NbOBrI (C2)

The starting structure is that of NbOI2 (C2), with 1/2 of the I replaced by Br in one ordered arrangement.

How was it computed?
The geometry is from PBE+D3(BJ) (VASP, 520 eV cutoff) under symmetry constraints. Single-point runs followed with the hybrid HSE06 (VASP). Values from the machine-learned potential MACE-MPA-0+D3(BJ) follow a separate relaxation.

Computing times, on virtual CPUs of a shared server
Method | k-points | One run
PBE+D3(BJ) (VASP) | 7×4×7 | 6 min on 1 CPU
r2SCAN+rVV10 (VASP) | 7×4×7 | 6 min on 4 CPUs
HSE06 (VASP) | 4×2×4 | 6.5 min on 8 CPUs
MACE-MPA-0+D3(BJ) | n/a | under 1 s on 1 CPU
One run is the wall time to compute the 8-atom cell from scratch, at fixed geometry with those k-points, plus any analysis of its bands, orbitals and charges, which differs between methods.

Spin-orbit coupling is left out of the properties listed below, though the crystal holds I. The formation energy's elemental references include the Br2 molecule and the I2 molecule.

Where are the atoms?
The crystal is monoclinic (C2). Its primitive cell in POSCAR format:
NbOBrI
1.0
0 3.8847 0
-2.0328 0 6.8971
7.5326 -1.9423 -0.155
O Br Nb I
2 2 2 2
Direct
0.5039 0.2224 0.998
0.5058 0.7776 0.002
0.1166 0.5763 0.2445
0.8721 0.4237 0.7555
0.0303 0.2165 0.9987
0.0316 0.7835 0.0013
0.1598 0.1034 0.3184
0.8414 0.8966 0.6816

Nb has 2 Br at 2.69, 2 I at 2.77 and 2 O at 1.84 to 2.04 Å.

What does the calculation predict?
Property | PBE+D3(BJ) | HSE06 | MACE-MPA-0+D3(BJ)
Band gap (eV) | 0.79 | 1.77 | n/a
Formation energy (eV/atom) | −1.620 | n/a | −1.654
Volume per atom (Å³) | 25.07 | n/a | 25.80
Bulk modulus (GPa) | n/a | n/a | 32
Highest TO phonon at Γ (cm⁻¹) | 457 | n/a | 484

In PBE+D3(BJ) the gap is nearly direct; the valence edge is mainly Nb d; the conduction edge is mainly Nb d.

What is known of its stability?
At 0 K, PBE+D3(BJ) finds no imaginary vibration at the zone centre.